Computed properties of TiPt2Se3Te3 (P31m)

The starting structure is that of PtSe2 (P-3m1), with 1/3 of the Pt replaced by Ti and 1/2 of the Se replaced by Te in one ordered arrangement.

We optimised the atoms and lattice with plane-wave r2SCAN+D3(BJ) in VASP, keeping the symmetry. We then ran the hybrid HSE06+D3(BJ) (VASP) on the result. For comparison we relaxed it with rev-vdW-DF2 (VASP).

Computing times, on virtual CPUs of a shared Intel Xeon server
Method | k-points | One run
r2SCAN+D3(BJ) (VASP) | 6×6×6 | not given
r2SCAN+D3(BJ) (GPAW) | 6×6×6 | 22 min on 8 CPUs
rev-vdW-DF2 (VASP) | 6×6×6 | not given
r2SCAN-L (VASP) | 6×6×6 | not given
HSE06+D3(BJ) (VASP) | 6×6×6 | not given
PBEsol+DMFT (w2dynamics) | 6×6×6 | not given
One run is the wall time to compute the 9-atom cell from scratch, at fixed geometry with those k-points, plus any analysis of its bands, orbitals and charges, which differs between methods. HSE06+D3(BJ) (VASP) takes its exact exchange from every second k-point along each axis. DMFT's k-points and times are for primitive cells, which can have fewer atoms, and one run covers its bands and all the iterations of its loop.

A machine-learned potential finds that this structure, once disturbed, distorts and gains at least 13 meV per atom. Spin-orbit coupling is left out of the properties listed below, though the crystal holds Pt and Te. The density of states is a broadened average over interpolated bands, and can be 20% or more from the value at the Fermi level itself.

The crystal is trigonal (P31m). Its primitive cell in JSON:
{"lattice_angstrom": [[-3.2725, 5.6681, 0.0], [-3.2725, -5.6681, 0.0], [0.0, 0.0, 6.0061]], "species": ["Ti", "Se", "Se", "Se", "Te", "Te", "Te", "Pt", "Pt"], "fractional": [[0.0, 0.0, 0.9508], [0.66, 0.0, 0.7646], [0.34, 0.34, 0.7646], [0.0, 0.66, 0.7646], [0.3341, 0.0, 0.2515], [0.0, 0.3341, 0.2515], [0.6659, 0.6659, 0.2515], [0.3333, 0.6667, 0.0005], [0.6667, 0.3333, 0.0005]]}

Property | r2SCAN+D3(BJ) | HSE06+D3(BJ) | rev-vdW-DF2
Band gap (eV) | 0.21 | 0.42 | 0.00
Formation energy (eV/atom) | −0.573 | n/a | −0.482
Volume per atom (Å³) | 24.76 | n/a | 23.97
Density of states at E_F (states/eV per atom) | n/a | n/a | 0.20

The r2SCAN+D3(BJ) gap is so narrow that the bands may be crossed or inverted. Dynamical mean-field theory (PBEsol+DMFT in w2dynamics; U = 3.7 eV and J = 0.57 eV on Ti d; a static U of 3 eV on Se p and 2 eV on Te p) describes the paramagnet at 600 K. Such results depend on U and J, and a gap is typically 0.6 eV off. The paramagnet is an insulator, whose states are 13% Ti d just below the gap and 52% just above. It has a gap of about 0.2 eV and no large unscreened d moment.